Relaxed structures: V7Ge

One point defect at a time was put into V7Ge: V vacancy (site 1 of 3); Ge-on-V antisite (site 2 of 3); Ge vacancy. The perfect cell has 32 atoms. Its lattice was held, and the atoms relaxed.

A neutral V vacancy (site 1 of 3) in V7Ge (I4/mmm), 32-atom cell, relaxed in r2SCAN:
{"group": "I4/mmm", "cell": {"a": 5.984, "c": 23.905}, "sites": [["Ge", "4c", 0, 0.5, 0], ["Ge", "4e", 0, 0, 0.2493], ["V", "2b", 0, 0, 0.5], ["V", "4d", 0, 0.5, 0.25], ["V", "4e", 0, 0, 0.1269], ["V", "4e", 0, 0, 0.3764], ["V", "8g", 0, 0.5, 0.1232], ["V", "16m", 0.2387, 0.2387, 0.064], ["V", "16m", 0.2483, 0.2483, 0.3159]]}

A neutral V vacancy (site 1 of 3) in V7Ge (I4/mmm), 32-atom cell, relaxed in PBEsol:
{"group": "I4/mmm", "cell": {"a": 5.933, "c": 23.769}, "sites": [["Ge", "4c", 0, 0.5, 0], ["Ge", "4e", 0, 0, 0.2493], ["V", "2b", 0, 0, 0.5], ["V", "4d", 0, 0.5, 0.25], ["V", "4e", 0, 0, 0.1267], ["V", "4e", 0, 0, 0.3766], ["V", "8g", 0, 0.5, 0.1232], ["V", "16m", 0.2397, 0.2397, 0.064], ["V", "16m", 0.2483, 0.2483, 0.316]]}

A neutral Ge-on-V antisite (site 2 of 3) in V7Ge (I4/mmm), 32-atom cell, relaxed in r2SCAN:
{"group": "I4mm", "cell": {"a": 5.984, "c": 23.905}, "sites": [["Ge", "2a", 0, 0, 0.1334], ["Ge", "2a", 0, 0, 0.5006], ["Ge", "2a", 0, 0, 0.9945], ["Ge", "4b", 0, 0.5, 0.2504], ["V", "2a", 0, 0, 0.2475], ["V", "2a", 0, 0, 0.3744], ["V", "2a", 0, 0, 0.6241], ["V", "2a", 0, 0, 0.7506], ["V", "2a", 0, 0, 0.8756], ["V", "4b", 0, 0.5, 0.0002], ["V", "4b", 0, 0.5, 0.1256], ["V", "4b", 0, 0.5, 0.3745], ["V", "8c", 0.2353, 0.2353, 0.6866], ["V", "8c", 0.2449, 0.2449, 0.0635], ["V", "8c", 0.2477, 0.2477, 0.4339], ["V", "8c", 0.2484, 0.2484, 0.3155]]}

A neutral Ge-on-V antisite (site 2 of 3) in V7Ge (I4/mmm), 32-atom cell, relaxed in PBEsol:
{"group": "I4mm", "cell": {"a": 5.933, "c": 23.769}, "sites": [["Ge", "2a", 0, 0, 0.1332], ["Ge", "2a", 0, 0, 0.5007], ["Ge", "2a", 0, 0, 0.9948], ["Ge", "4b", 0, 0.5, 0.2504], ["V", "2a", 0, 0, 0.2474], ["V", "2a", 0, 0, 0.3743], ["V", "2a", 0, 0, 0.624], ["V", "2a", 0, 0, 0.7505], ["V", "2a", 0, 0, 0.8756], ["V", "4b", 0, 0.5, 0.0002], ["V", "4b", 0, 0.5, 0.1254], ["V", "4b", 0, 0.5, 0.3745], ["V", "8c", 0.2352, 0.2352, 0.6865], ["V", "8c", 0.2452, 0.2452, 0.0635], ["V", "8c", 0.2476, 0.2476, 0.434], ["V", "8c", 0.2485, 0.2485, 0.3156]]}

A neutral Ge vacancy in V7Ge (I4/mmm), 32-atom cell, relaxed in r2SCAN:
{"group": "I4/mmm", "cell": {"a": 5.984, "c": 23.905}, "sites": [["Ge", "2b", 0, 0, 0.5], ["Ge", "4d", 0, 0.5, 0.25], ["V", "4c", 0, 0.5, 0], ["V", "4e", 0, 0, 0.1304], ["V", "4e", 0, 0, 0.2509], ["V", "4e", 0, 0, 0.3767], ["V", "8g", 0, 0.5, 0.1222], ["V", "16m", 0.2358, 0.2358, 0.0618], ["V", "16m", 0.2465, 0.2465, 0.3153]]}

A neutral Ge vacancy in V7Ge (I4/mmm), 32-atom cell, relaxed in PBEsol:
{"group": "I4/mmm", "cell": {"a": 5.933, "c": 23.769}, "sites": [["Ge", "2b", 0, 0, 0.5], ["Ge", "4d", 0, 0.5, 0.25], ["V", "4c", 0, 0.5, 0], ["V", "4e", 0, 0, 0.1296], ["V", "4e", 0, 0, 0.251], ["V", "4e", 0, 0, 0.3775], ["V", "8g", 0, 0.5, 0.1223], ["V", "16m", 0.2371, 0.2371, 0.0618], ["V", "16m", 0.2469, 0.2469, 0.3156]]}
